Relaxed structures: Sc5PtAu4

Films of Sc5PtAu4 with (101) faces were cut to different thicknesses. Each has the bulk's composition, and bare surfaces. Indices refer to the conventional cell of the ordered crystal (P4/mmm). On the cubic axes of the simpler crystal in which Pt and Au aren't told apart, (101) is of the type {510}. The in-plane lattice was held at the bulk's, and all atoms relaxed.

The (101) surface of Sc5PtAu4 (P4/mmm), 6.6 Å film, relaxed in r2SCAN:
20
Lattice="16.9442 0 0 0 3.3865 0 0 0 18.964" pbc="T T F"
Au 1.408 1.693 6.689
Sc 9.407 0 6.818
Au 4.339 1.693 7.084
Sc 12.911 0 7.308
Sc 16.41 0 7.854
Pt 7.998 1.693 8.181
Au 11.009 1.693 8.357
Sc 2.644 0 8.531
Sc 5.921 0 8.767
Au 14.467 1.693 8.829
Au 0.443 1.693 10.135
Sc 8.989 0 10.197
Sc 12.266 0 10.433
Au 3.901 1.693 10.607
Pt 6.912 1.693 10.783
Sc 15.444 0 11.11
Sc 1.999 0 11.655
Au 10.571 1.693 11.88
Sc 5.503 0 12.146
Au 13.502 1.693 12.275

The (101) surface of Sc5PtAu4 (P4/mmm), 6.6 Å film, relaxed in PBEsol:
20
Lattice="16.7977 0 0 0 3.3604 0 0 0 18.964" pbc="T T F"
Au 1.4 1.68 6.708
Sc 9.325 0 6.82
Au 4.294 1.68 7.106
Sc 12.797 0 7.333
Sc 16.258 0 7.847
Pt 7.927 1.68 8.189
Au 10.894 1.68 8.383
Sc 2.61 0 8.533
Sc 5.856 0 8.778
Au 14.335 1.68 8.869
Au 0.445 1.68 10.094
Sc 8.925 0 10.186
Sc 12.17 0 10.431
Au 3.887 1.68 10.58
Pt 6.854 1.68 10.775
Sc 15.32 0 11.117
Sc 1.984 0 11.631
Au 10.487 1.68 11.858
Sc 5.456 0 12.144
Au 13.381 1.68 12.256

The (101) surface of Sc5PtAu4 (P4/mmm), 9.9 Å film, relaxed in r2SCAN:
30
Lattice="16.9442 0 0 0 3.3865 0 0 0 22.2564" pbc="T T F"
Au 1.444 1.693 6.52
Sc 9.308 0 6.846
Au 4.499 1.693 7.148
Sc 12.869 0 7.36
Sc 16.405 0 7.681
Pt 7.909 1.693 8.266
Sc 2.613 0 8.379
Au 10.948 1.693 8.462
Au 14.546 1.693 8.822
Sc 5.899 0 8.956
Au 0.61 1.693 9.819
Sc 9.031 0 10.081
Au 3.66 1.693 10.435
Sc 12.414 0 10.478
Sc 15.588 0 11.128
Pt 7.116 1.693 11.128
Sc 1.818 0 11.778
Au 10.572 1.693 11.822
Sc 5.201 0 12.176
Au 13.622 1.693 12.438
Sc 8.333 0 13.301
Au 16.63 1.693 13.435
Au 3.284 1.693 13.794
Sc 11.619 0 13.878
Pt 6.323 1.693 13.991
Sc 14.771 0 14.575
Sc 1.363 0 14.896
Au 9.733 1.693 15.109
Sc 4.923 0 15.411
Au 12.787 1.693 15.736

The (101) surface of Sc5PtAu4 (P4/mmm), 9.9 Å film, relaxed in PBEsol:
30
Lattice="16.7977 0 0 0 3.3604 0 0 0 22.2564" pbc="T T F"
Au 1.475 1.68 6.572
Sc 9.21 0 6.841
Au 4.491 1.68 7.202
Sc 12.771 0 7.391
Sc 16.281 0 7.692
Pt 7.816 1.68 8.264
Sc 2.607 0 8.415
Au 10.83 1.68 8.462
Au 14.438 1.68 8.868
Sc 5.83 0 9.011
Au 0.611 1.68 9.828
Sc 8.954 0 10.055
Sc 12.306 0 10.463
Au 3.635 1.68 10.468
Sc 15.453 0 11.128
Pt 7.054 1.68 11.128
Sc 1.802 0 11.793
Au 10.473 1.68 11.788
Sc 5.154 0 12.201
Au 13.498 1.68 12.429
Sc 8.279 0 13.246
Au 16.468 1.68 13.388
Sc 11.502 0 13.841
Au 3.279 1.68 13.794
Pt 6.293 1.68 13.992
Sc 14.626 0 14.564
Sc 1.338 0 14.865
Au 9.617 1.68 15.055
Sc 4.898 0 15.416
Au 12.634 1.68 15.684

The (101) surface of Sc5PtAu4 (P4/mmm), 13.2 Å film, relaxed in r2SCAN:
40
Lattice="16.9442 0 0 0 3.3865 0 0 0 25.5489" pbc="T T F"
Au 1.499 1.693 6.556
Sc 9.24 0 6.777
Au 4.535 1.693 7.228
Sc 12.838 0 7.281
Sc 16.426 0 7.672
Pt 7.881 1.693 8.259
Au 10.923 1.693 8.308
Sc 2.643 0 8.444
Au 14.482 1.693 8.714
Sc 5.889 0 9.078
Au 0.507 1.693 9.839
Sc 9.064 0 10.009
Sc 12.327 0 10.45
Au 3.879 1.693 10.528
Sc 15.464 0 11.017
Pt 7.04 1.693 11.184
Sc 1.857 0 11.692
Au 10.484 1.693 11.941
Sc 5.222 0 12.422
Au 13.66 1.693 12.591
Au 16.838 1.693 12.958
Sc 8.332 0 13.127
Au 3.07 1.693 13.608
Sc 11.697 0 13.857
Pt 6.514 1.693 14.364
Sc 15.034 0 14.532
Au 9.675 1.693 15.021
Sc 1.226 0 15.099
Sc 4.49 0 15.54
Au 13.047 1.693 15.71
Sc 7.665 0 16.471
Au 16.015 1.693 16.835
Sc 10.911 0 17.105
Au 2.631 1.693 17.241
Pt 5.673 1.693 17.29
Sc 14.072 0 17.877
Sc 0.716 0 18.267
Au 9.018 1.693 18.321
Sc 4.314 0 18.772
Au 12.055 1.693 18.993

The (101) surface of Sc5PtAu4 (P4/mmm), 13.2 Å film, relaxed in PBEsol:
40
Lattice="16.7977 0 0 0 3.3604 0 0 0 25.5489" pbc="T T F"
Au 1.513 1.68 6.623
Sc 9.146 0 6.811
Sc 12.72 0 7.338
Au 4.494 1.68 7.287
Sc 16.283 0 7.686
Pt 7.795 1.68 8.288
Au 10.8 1.68 8.371
Sc 2.616 0 8.496
Au 14.361 1.68 8.769
Sc 5.824 0 9.114
Au 0.491 1.68 9.845
Sc 8.977 0 10.031
Sc 12.231 0 10.465
Au 3.855 1.68 10.556
Sc 15.328 0 11.028
Pt 6.96 1.68 11.193
Sc 1.835 0 11.697
Au 10.418 1.68 11.932
Sc 5.17 0 12.444
Au 13.542 1.68 12.595
Au 16.692 1.68 12.953
Sc 8.267 0 13.105
Au 3.018 1.68 13.617
Sc 11.601 0 13.852
Pt 6.476 1.68 14.356
Sc 14.907 0 14.521
Au 9.581 1.68 14.993
Sc 1.206 0 15.084
Sc 4.459 0 15.518
Au 12.945 1.68 15.704
Sc 7.613 0 16.435
Au 15.873 1.68 16.78
Sc 10.82 0 17.053
Au 2.636 1.68 17.178
Pt 5.641 1.68 17.261
Sc 13.951 0 17.863
Sc 0.717 0 18.211
Au 8.942 1.68 18.262
Sc 4.291 0 18.738
Au 11.923 1.68 18.926
